Relaxed structures: In6Te2Se3S

In In6Te2Se3S, every In atom was replaced by Al or Ga. Each began in the structure of In6Te2Se3S, and the atoms and the lattice relaxed within its symmetry.

In6Te2Se3S (P3m1), relaxed in HSE06+D3(BJ) (VASP):
{"group": "P3m1", "cell": {"a": 4.046, "c": 24.87}, "sites": [["In", "1a", 0, 0, 0.1087], ["In", "1a", 0, 0, 0.9975], ["In", "1b", "1/3", "2/3", 0.672], ["In", "1b", "1/3", "2/3", 0.7827], ["In", "1c", "2/3", "1/3", 0.3394], ["In", "1c", "2/3", "1/3", 0.4503], ["S", "1b", "1/3", "2/3", 0.4923], ["Se", "1a", 0, 0, 0.8321], ["Se", "1c", "2/3", "1/3", 0.1584], ["Se", "1c", "2/3", "1/3", 0.9484], ["Te", "1a", 0, 0, 0.6119], ["Te", "1b", "1/3", "2/3", 0.2793]]}

Al6Te2Se3S (P3m1), relaxed in r2SCAN+D3(BJ) (VASP):
{"group": "P3m1", "cell": {"a": 3.825, "c": 24.916}, "sites": [["Al", "1a", 0, 0, 0.0011], ["Al", "1a", 0, 0, 0.1041], ["Al", "1b", "1/3", "2/3", 0.6763], ["Al", "1b", "1/3", "2/3", 0.7791], ["Al", "1c", "2/3", "1/3", 0.344], ["Al", "1c", "2/3", "1/3", 0.4469], ["S", "1b", "1/3", "2/3", 0.4835], ["Se", "1a", 0, 0, 0.8233], ["Se", "1c", "2/3", "1/3", 0.1483], ["Se", "1c", "2/3", "1/3", 0.9571], ["Te", "1a", 0, 0, 0.6208], ["Te", "1b", "1/3", "2/3", 0.2885]]}

Al6Te2Se3S (P3m1), relaxed in HSE06+D3(BJ) (VASP):
{"group": "P3m1", "cell": {"a": 3.777, "c": 24.268}, "sites": [["Al", "1a", 0, 0, 0.0009], ["Al", "1a", 0, 0, 0.1058], ["Al", "1b", "1/3", "2/3", 0.6752], ["Al", "1b", "1/3", "2/3", 0.7798], ["Al", "1c", "2/3", "1/3", 0.3427], ["Al", "1c", "2/3", "1/3", 0.4474], ["S", "1b", "1/3", "2/3", 0.4856], ["Se", "1a", 0, 0, 0.8256], ["Se", "1c", "2/3", "1/3", 0.1517], ["Se", "1c", "2/3", "1/3", 0.9551], ["Te", "1a", 0, 0, 0.6179], ["Te", "1b", "1/3", "2/3", 0.2854]]}

Ga6Te2Se3S (P3m1), relaxed in r2SCAN+D3(BJ) (VASP):
{"group": "P3m1", "cell": {"a": 3.84, "c": 24.24}, "sites": [["Ga", "1a", 0, 0, 0.002], ["Ga", "1a", 0, 0, 0.1023], ["Ga", "1b", "1/3", "2/3", 0.6774], ["Ga", "1b", "1/3", "2/3", 0.7772], ["Ga", "1c", "2/3", "1/3", 0.3453], ["Ga", "1c", "2/3", "1/3", 0.4455], ["S", "1b", "1/3", "2/3", 0.4847], ["Se", "1a", 0, 0, 0.8234], ["Se", "1c", "2/3", "1/3", 0.1486], ["Se", "1c", "2/3", "1/3", 0.9561], ["Te", "1a", 0, 0, 0.6214], ["Te", "1b", "1/3", "2/3", 0.2893]]}

Ga6Te2Se3S (P3m1), relaxed in HSE06+D3(BJ) (VASP):
{"group": "P3m1", "cell": {"a": 3.798, "c": 23.706}, "sites": [["Ga", "1a", 0, 0, 0.0022], ["Ga", "1a", 0, 0, 0.1047], ["Ga", "1b", "1/3", "2/3", 0.6759], ["Ga", "1b", "1/3", "2/3", 0.7779], ["Ga", "1c", "2/3", "1/3", 0.3436], ["Ga", "1c", "2/3", "1/3", 0.4458], ["S", "1b", "1/3", "2/3", 0.4862], ["Se", "1a", 0, 0, 0.8255], ["Se", "1c", "2/3", "1/3", 0.1523], ["Se", "1c", "2/3", "1/3", 0.9549], ["Te", "1a", 0, 0, 0.6182], ["Te", "1b", "1/3", "2/3", 0.2859]]}
